Relaxed structures: TaNb2W4Mo

In TaNb2W4Mo, one Nb atom in 8 was replaced by Ti, V or Zr. All runs used one cell of 32 atoms, in which the atoms and the lattice relaxed.

TaNb2W4Mo (Pmmm), relaxed in r2SCAN:
{"group": "Pmmm", "cell": {"a": 4.527, "b": 4.545, "c": 6.421}, "sites": [["Mo", "1a", 0, 0, 0], ["Nb", "2s", 0.5, 0, 0.2463], ["Ta", "1h", 0.5, 0.5, 0.5], ["W", "1c", 0, 0, 0.5], ["W", "1f", 0.5, 0.5, 0], ["W", "2r", 0, 0.5, 0.2472]]}

TaNb2W4Mo (Pmmm), relaxed in PBEsol:
{"group": "Pmmm", "cell": {"a": 4.502, "b": 4.517, "c": 6.38}, "sites": [["Mo", "1a", 0, 0, 0], ["Nb", "2s", 0.5, 0, 0.2465], ["Ta", "1h", 0.5, 0.5, 0.5], ["W", "1c", 0, 0, 0.5], ["W", "1f", 0.5, 0.5, 0], ["W", "2r", 0, 0.5, 0.2474]]}

TaNb2W4Mo (Pmmm), relaxed in HSE06:
{"group": "Pmmm", "cell": {"a": 4.514, "b": 4.531, "c": 6.408}, "sites": [["Mo", "1a", 0, 0, 0], ["Nb", "2s", 0.5, 0, 0.2455], ["Ta", "1h", 0.5, 0.5, 0.5], ["W", "1c", 0, 0, 0.5], ["W", "1f", 0.5, 0.5, 0], ["W", "2r", 0, 0.5, 0.2466]]}

TaNb2W4Mo (Pmmm), relaxed in HISS:
{"group": "Pmmm", "cell": {"a": 4.503, "b": 4.525, "c": 6.404}, "sites": [["Mo", "1a", 0, 0, 0], ["Nb", "2s", 0.5, 0, 0.245], ["Ta", "1h", 0.5, 0.5, 0.5], ["W", "1c", 0, 0, 0.5], ["W", "1f", 0.5, 0.5, 0], ["W", "2r", 0, 0.5, 0.2461]]}

Ti substituting for Nb in TaNb2W4Mo (Pmmm), 1 in 8, relaxed in r2SCAN:
32
Lattice="0 -9.0385 0 -4.54 -4.5192 -6.4125 4.54 4.5192 -6.4125" pbc="T T T"
Nb 0 -6.779 -11.231
Nb 0 -2.26 -11.25
W 0 -9.037 -9.616
Ta -2.268 -6.779 -9.618
Ta 2.268 -6.779 -9.618
W 0 -4.521 -9.616
W -2.257 -9.027 -7.998
Ti 0 -6.779 -7.978
W -2.257 -4.531 -7.998
W 2.257 -4.531 -7.998
Nb 0 -2.26 -7.994
W 2.257 0.012 -7.998
W -2.271 -11.298 -6.413
Mo 0 -9.037 -6.415
W -2.273 -6.779 -6.412
Mo 0 -4.521 -6.415
W 2.271 -2.26 -6.413
W 2.273 2.26 -6.412
Nb 0 -6.779 -4.85
W -2.271 -9.039 -4.828
W -2.271 -4.519 -4.828
W 2.271 -4.519 -4.828
Nb 0 -2.26 -4.837
W 2.271 0 -4.828
W 0 -9.037 -3.206
Ta -2.268 -6.779 -3.204
Ta 2.268 -6.779 -3.204
W 0 -4.521 -3.206
Nb 0 -6.779 -1.579
Nb 0 -2.26 -1.582
Mo 0 -9.035 0
Mo 0 -4.523 0

Ti substituting for Nb in TaNb2W4Mo (Pmmm), 1 in 8, relaxed in PBEsol:
32
Lattice="0 -8.9896 0 -4.5133 -4.4948 -6.3704 4.5133 4.4948 -6.3704" pbc="T T T"
Nb 0 -6.742 -11.158
Nb 0 -2.247 -11.173
W 0 -8.987 -9.552
Ta -2.253 -6.742 -9.553
Ta 2.253 -6.742 -9.553
W 0 -4.498 -9.552
W -2.245 -8.979 -7.947
Ti 0 -6.742 -7.929
W -2.245 -4.505 -7.947
W 2.245 -4.505 -7.947
Nb 0 -2.247 -7.943
W 2.245 0.01 -7.947
W -2.258 -11.237 -6.371
Mo 0 -8.987 -6.374
W -2.258 -6.742 -6.371
Mo 0 -4.498 -6.374
W 2.258 -2.247 -6.371
W 2.258 2.247 -6.371
W -2.257 -8.99 -4.795
Nb 0 -6.742 -4.815
W -2.257 -4.494 -4.795
W 2.257 -4.494 -4.795
Nb 0 -2.247 -4.802
W 2.257 0 -4.795
W 0 -8.988 -3.185
Ta -2.256 -6.742 -3.184
Ta 2.256 -6.742 -3.184
W 0 -4.496 -3.185
Nb 0 -6.742 -1.571
Nb 0 -2.247 -1.573
Mo 0 -8.987 0
Mo 0 -4.498 0

Ti substituting for Nb in TaNb2W4Mo (Pmmm), 1 in 8, relaxed in HSE06:
32
Lattice="0 -9.0125 0 -4.5259 -4.5062 -6.4006 4.5259 4.5062 -6.4006" pbc="T T T"
Nb 0 -6.759 -11.213
Nb 0 -2.253 -11.236
W 0 -4.507 -9.599
W 0 0 -9.599
W -2.249 -8.999 -7.979
Ti 0 -6.759 -7.955
W -2.249 -4.519 -7.979
W 2.249 -4.519 -7.979
Nb 0 -2.253 -7.976
W 2.249 0.013 -7.979
W -2.265 -11.266 -6.401
W -2.268 -6.759 -6.399
Mo 0 -4.506 -6.402
W 2.265 -2.253 -6.401
Mo 0 -0.001 -6.402
W 2.268 2.253 -6.399
W -2.264 -9.013 -4.823
Nb 0 -6.759 -4.847
W -2.264 -4.506 -4.823
W 2.264 -4.506 -4.823
Nb 0 -2.253 -4.834
W 2.264 0 -4.823
W 0 -9.01 -3.2
Ta -2.26 -6.759 -3.197
Ta 2.26 -6.759 -3.197
W 0 -4.509 -3.2
Ta -2.263 -2.253 -3.202
Ta 2.263 -2.253 -3.202
Nb 0 -6.759 -1.571
Nb 0 -2.253 -1.575
Mo 0 -9.008 0
Mo 0 -4.511 0

Ti substituting for Nb in TaNb2W4Mo (Pmmm), 1 in 8, relaxed in HISS:
32
Lattice="0 -8.9782 0 -4.5255 -4.4891 -6.4015 4.5255 4.4891 -6.4015" pbc="T T T"
Nb 0 -6.734 -11.216
Nb 0 -2.245 -11.242
W 0 -8.977 -9.601
W 0 -4.49 -9.601
W -2.247 -8.964 -7.976
W -2.247 -4.503 -7.976
W 2.247 -4.503 -7.976
Nb 0 -2.245 -7.974
W 2.247 0.014 -7.976
Ti 0 -6.734 -7.948
W -2.265 -11.223 -6.401
W -2.271 -6.734 -6.4
Mo 0 -4.489 -6.403
W 2.265 -2.245 -6.401
Mo 0 0 -6.403
W 2.271 2.245 -6.4
Nb 0 -6.734 -4.854
W -2.264 -8.978 -4.828
W -2.264 -4.489 -4.828
W 2.264 -4.489 -4.828
Nb 0 -2.245 -4.841
W 2.264 0 -4.828
W 0 -8.976 -3.2
Ta -2.26 -6.734 -3.196
Ta 2.26 -6.734 -3.196
W 0 -4.491 -3.2
Ta -2.262 -2.245 -3.203
Ta 2.262 -2.245 -3.203
Nb 0 -6.734 -1.567
Nb 0 -2.245 -1.573
Mo 0 -8.973 0
Mo 0 -4.494 0

V substituting for Nb in TaNb2W4Mo (Pmmm), 1 in 8, relaxed in r2SCAN:
32
Lattice="0 -9.0331 0 -4.531 -4.5165 -6.4031 4.531 4.5165 -6.4031" pbc="T T T"
Mo 0 -4.513 -12.803
Mo 0 -0.003 -12.803
Nb 0 -6.775 -11.219
Nb 0 -2.258 -11.231
W 0 -9.011 -9.587
Ta -2.24 -6.775 -9.586
Ta 2.24 -6.775 -9.586
W 0 -4.539 -9.587
Ta -2.262 -2.258 -9.608
Ta 2.262 -2.258 -9.608
W -2.254 -9.024 -7.986
V 0 -6.775 -7.977
W -2.254 -4.526 -7.986
W 2.254 -4.526 -7.986
Nb 0 -2.258 -7.979
W 2.254 0.01 -7.986
Mo 0 -9.01 -6.42
W -2.242 -6.775 -6.42
W 2.242 -6.775 -6.42
Mo 0 -4.539 -6.42
W -2.263 -2.258 -6.4
W 2.263 -2.258 -6.4
W -2.265 -9.033 -4.82
Nb 0 -6.775 -4.844
W -2.265 -4.516 -4.82
W 2.265 -4.516 -4.82
Nb 0 -2.258 -4.824
W 2.265 0 -4.82
W 0 -4.513 -3.205
W 0 -0.004 -3.205
Nb 0 -6.775 -1.578
Nb 0 -2.258 -1.577

V substituting for Nb in TaNb2W4Mo (Pmmm), 1 in 8, relaxed in PBEsol:
32
Lattice="0 -8.9836 0 -4.5046 -4.4918 -6.3625 4.5046 4.4918 -6.3625" pbc="T T T"
Mo 0 -4.489 -12.723
Mo 0 -0.003 -12.723
Nb 0 -2.246 -11.159
Nb 0 -6.738 -11.145
W 0 -8.962 -9.527
Ta -2.228 -6.738 -9.526
Ta 2.228 -6.738 -9.526
W 0 -4.513 -9.527
Ta -2.249 -2.246 -9.546
Ta 2.249 -2.246 -9.546
W -2.241 -8.974 -7.936
V 0 -6.738 -7.929
W -2.241 -4.501 -7.936
W 2.241 -4.501 -7.936
Nb 0 -2.246 -7.931
W 2.241 0.009 -7.936
Mo 0 -8.961 -6.379
W -2.23 -6.738 -6.378
W 2.23 -6.738 -6.378
Mo 0 -4.514 -6.379
W -2.25 -2.246 -6.36
W 2.25 -2.246 -6.36
W -2.252 -8.984 -4.789
Nb 0 -6.738 -4.811
W -2.252 -4.492 -4.789
W 2.252 -4.492 -4.789
Nb 0 -2.246 -4.792
W 2.252 0 -4.789
W 0 -4.488 -3.184
W 0 -0.004 -3.184
Nb 0 -6.738 -1.57
Nb 0 -2.246 -1.569

V substituting for Nb in TaNb2W4Mo (Pmmm), 1 in 8, relaxed in HSE06:
32
Lattice="0 -9.0098 0 -4.5164 -4.5049 -6.3892 4.5164 4.5049 -6.3892" pbc="T T T"
Mo 0 -4.5 -12.775
Mo 0 -0.005 -12.775
Nb 0 -6.757 -11.203
Nb 0 -2.252 -11.212
W 0 -8.986 -9.565
Ta -2.229 -6.757 -9.563
Ta 2.229 -6.757 -9.563
W 0 -4.529 -9.565
W -2.248 -9.003 -7.965
V 0 -6.757 -7.955
W -2.248 -4.512 -7.965
W 2.248 -4.512 -7.965
Nb 0 -2.252 -7.957
W 2.248 0.007 -7.965
Mo 0 -8.986 -6.407
W -2.232 -6.757 -6.408
W 2.232 -6.757 -6.408
Mo 0 -4.529 -6.407
W -2.255 -2.252 -6.386
W 2.255 -2.252 -6.386
W -2.258 -9.01 -4.813
Nb 0 -6.757 -4.835
W -2.258 -4.505 -4.813
W 2.258 -4.505 -4.813
Nb 0 -2.252 -4.816
W 2.258 0 -4.813
Ta -2.262 -6.757 -3.199
W 0 -4.5 -3.199
W 0 -0.005 -3.199
Ta 2.262 2.252 -3.199
Nb 0 -6.757 -1.571
Nb 0 -2.252 -1.569

V substituting for Nb in TaNb2W4Mo (Pmmm), 1 in 8, relaxed in HISS:
32
Lattice="0 -8.991 0 -4.5079 -4.4955 -6.3843 4.5079 4.4955 -6.3843" pbc="T T T"
Mo 0 -4.489 -12.766
Mo 0 -0.006 -12.766
Nb 0 -6.743 -11.202
Nb 0 -2.248 -11.207
W 0 -8.965 -9.556
Ta -2.219 -6.743 -9.552
Ta 2.219 -6.743 -9.552
W 0 -4.522 -9.556
W -2.245 -8.986 -7.955
W -2.245 -4.5 -7.955
W 2.245 -4.5 -7.955
W 2.245 0.005 -7.955
V 0 -6.743 -7.945
Nb 0 -2.248 -7.947
Mo 0 -8.967 -6.402
W -2.224 -6.743 -6.406
W 2.224 -6.743 -6.406
Mo 0 -4.52 -6.402
W -2.251 -2.248 -6.381
W 2.251 -2.248 -6.381
W -2.253 -8.991 -4.813
Nb 0 -6.743 -4.832
W -2.253 -4.495 -4.813
W 2.253 -4.495 -4.813
Nb 0 -2.248 -4.815
W 2.253 0 -4.813
Ta -2.258 -6.743 -3.198
W 0 -4.488 -3.197
W 0 -0.007 -3.197
Ta 2.258 2.248 -3.198
Nb 0 -6.743 -1.566
Nb 0 -2.248 -1.565

Zr substituting for Nb in TaNb2W4Mo (Pmmm), 1 in 8, relaxed in r2SCAN:
32
Lattice="0 -9.0643 0 -4.5556 -4.5322 -6.4306 4.5556 4.5322 -6.4306" pbc="T T T"
Nb 0 -6.798 -11.278
Nb 0 -2.266 -11.279
W 0 -4.508 -9.662
W 0 -0.024 -9.662
W -2.28 -9.067 -8.021
Zr 0 -6.798 -8.005
W -2.28 -4.53 -8.021
W 2.28 -4.53 -8.021
Nb 0 -2.266 -8.017
W 2.28 -0.002 -8.021
W -2.283 -11.33 -6.433
W -2.307 -6.798 -6.412
Mo 0 -4.509 -6.416
W 2.283 -2.266 -6.433
Mo 0 -0.023 -6.416
W 2.307 2.266 -6.412
Nb 0 -2.266 -4.853
W -2.279 -9.064 -4.842
Nb 0 -6.798 -4.843
W -2.279 -4.532 -4.842
W 2.279 -4.532 -4.842
W 2.279 0 -4.842
W 0 -9.059 -3.212
Ta -2.273 -6.798 -3.211
Ta 2.273 -6.798 -3.211
W 0 -4.538 -3.212
Ta -2.254 -2.266 -3.231
Ta 2.254 -2.266 -3.231
Nb 0 -6.798 -1.583
Nb 0 -2.266 -1.586
Mo 0 -9.057 -0.003
Mo 0 -4.54 -0.003

Zr substituting for Nb in TaNb2W4Mo (Pmmm), 1 in 8, relaxed in PBEsol:
32
Lattice="0 -9.0143 0 -4.5283 -4.5072 -6.3876 4.5283 4.5072 -6.3876" pbc="T T T"
Nb 0 -6.761 -11.202
Nb 0 -2.254 -11.201
W 0 -4.486 -9.595
W 0 -0.021 -9.595
W -2.268 -9.018 -7.968
Zr 0 -6.761 -7.954
W -2.268 -4.504 -7.968
W 2.268 -4.504 -7.968
Nb 0 -2.254 -7.964
W 2.268 -0.003 -7.968
W -2.268 -11.268 -6.389
W -2.291 -6.761 -6.372
Mo 0 -4.486 -6.375
W 2.268 -2.254 -6.389
Mo 0 -0.021 -6.375
W 2.291 2.254 -6.372
W -2.265 -9.015 -4.808
Nb 0 -6.761 -4.808
W -2.265 -4.507 -4.808
W 2.265 -4.507 -4.808
Nb 0 -2.254 -4.817
W 2.265 0 -4.808
W 0 -9.01 -3.191
Ta -2.26 -6.761 -3.191
Ta 2.26 -6.761 -3.191
W 0 -4.512 -3.191
Ta -2.243 -2.254 -3.207
Ta 2.243 -2.254 -3.207
Nb 0 -6.761 -1.575
Nb 0 -2.254 -1.577
Mo 0 -9.008 -0.003
Mo 0 -4.514 -0.003

Zr substituting for Nb in TaNb2W4Mo (Pmmm), 1 in 8, relaxed in HSE06:
32
Lattice="0 -9.0386 0 -4.5415 -4.5193 -6.4181 4.5415 4.5193 -6.4181" pbc="T T T"
Nb 0 -6.779 -11.258
Nb 0 -2.26 -11.263
W 0 -4.494 -9.644
W 0 -0.025 -9.644
W -2.272 -9.039 -8.001
Zr 0 -6.779 -7.983
W -2.272 -4.519 -8.001
W 2.272 -4.519 -8.001
Nb 0 -2.26 -7.997
W 2.272 -0.001 -8.001
W -2.276 -11.298 -6.421
W -2.302 -6.779 -6.398
Mo 0 -4.494 -6.403
W 2.276 -2.26 -6.421
Mo 0 -0.025 -6.403
W 2.302 2.26 -6.398
W -2.272 -9.039 -4.836
Nb 0 -6.779 -4.839
W -2.272 -4.519 -4.836
W 2.272 -4.519 -4.836
Nb 0 -2.26 -4.85
W 2.272 0 -4.836
W 0 -9.032 -3.205
Ta -2.265 -6.779 -3.204
Ta 2.265 -6.779 -3.204
W 0 -4.526 -3.205
Ta -2.245 -2.26 -3.227
Ta 2.245 -2.26 -3.227
Nb 0 -6.779 -1.575
Nb 0 -2.26 -1.578
Mo 0 -9.03 -0.003
Mo 0 -4.528 -0.003

Zr substituting for Nb in TaNb2W4Mo (Pmmm), 1 in 8, relaxed in HISS:
32
Lattice="0 -9.0066 0 -4.539 -4.5033 -6.4206 4.539 4.5033 -6.4206" pbc="T T T"
Nb 0 -6.755 -11.262
Nb 0 -2.252 -11.272
W 0 -4.476 -9.65
W 0 -0.027 -9.65
W -2.269 -9.006 -8
Zr 0 -6.755 -7.981
W -2.269 -4.504 -8
W 2.269 -4.504 -8
Nb 0 -2.252 -7.997
W 2.269 0.001 -8
W -2.275 -11.258 -6.424
W -2.304 -6.755 -6.399
Mo 0 -4.478 -6.404
W 2.275 -2.252 -6.424
Mo 0 -0.026 -6.404
W 2.304 2.252 -6.399
Nb 0 -2.252 -4.859
W -2.271 -9.007 -4.842
Nb 0 -6.755 -4.848
W -2.271 -4.503 -4.842
W 2.271 -4.503 -4.842
W 2.271 0 -4.842
W 0 -8.999 -3.206
Ta -2.262 -6.755 -3.203
Ta 2.262 -6.755 -3.203
W 0 -4.511 -3.206
Ta -2.242 -2.252 -3.231
Ta 2.242 -2.252 -3.231
Nb 0 -6.755 -1.57
Nb 0 -2.252 -1.576
Mo 0 -8.997 -0.003
Mo 0 -4.513 -0.003
